Computed properties of Pb2MgZn3S6 (Pm)

Pb2MgZn3S6 was built from CdZn2S3 (R3m; itself made from ZnS by substitution) by replacing 25% of the Zn by Mg in an ordered pattern, then replacing Cd by Pb.

Method
The geometry is from r2SCAN (VASP, 450 eV cutoff) under symmetry constraints. Single-point runs followed with the hybrid HSE06 (VASP).

Computing times, on virtual CPUs of a shared Intel Xeon server
Method | k-points | One run
r2SCAN (VASP) | 6×4×3 | not given
r2SCAN (GPAW) | 6×4×3 | 11 min on 6 CPUs
GLLB-SC (GPAW) | 6×4×3 | 3.5 min on 2 CPUs
TASK (GPAW) | 6×4×3 | 4 min on 4 CPUs
PBE0-1/3 (VASP) | 4×2×2 | not given
HSE06 (VASP) | 4×2×2 | not given
One run is the wall time to compute the 12-atom cell from scratch, at fixed geometry with those k-points, plus any analysis of its bands, orbitals and charges, which differs between methods.

An atom moved by 0.9 Å as the cell relaxed, so its bonds may not be those that it was built with. The cell's proportions changed by 27% as it relaxed. Spin-orbit coupling is left out of the properties listed below, though the crystal holds Pb. The formation energy's elemental references include the S8 molecule.

Structure
The crystal is monoclinic (Pm). Its primitive cell in extended XYZ format, in Å:
12
Lattice="-1.9595 3.394 0 -5.8487 -3.3768 -0.7676 2.8898 1.6684 10.8327" pbc="T T T"
S -4.911 -2.835 2.256
S -2.96 0.554 2.568
S -5.163 -0.718 5.473
S -1.361 -0.786 5.84
S 0.317 0.183 9.285
S -3.557 0.209 8.778
Mg 0.563 0.325 6.841
Zn -3.332 0.339 6.424
Zn -4.97 -0.607 3.146
Zn -1.101 -0.636 3.506
Pb -0.727 -0.42 0.136
Pb -4.698 -0.45 -0.175

Properties
Method | Band gap (eV) | Formation energy (eV/atom) | Volume per atom (Å³) | Harmonic-mean electron mass (m_e)
r2SCAN | 1.87 | −0.916 | 23.06 | 0.593
HSE06 | 2.30 | n/a | n/a | n/a

In r2SCAN the gap is indirect; the valence edge is mainly S p. PBE0-1/3 typically makes a semiconductor's gap 1.1 eV too wide. The hybrid PBE0-1/3 in the program VASP disagrees on the band gap, giving 3.38 eV.

Stability
At 0 K, the machine-learned potential PET-OMat-S finds no imaginary vibration in a supercell of 48 atoms.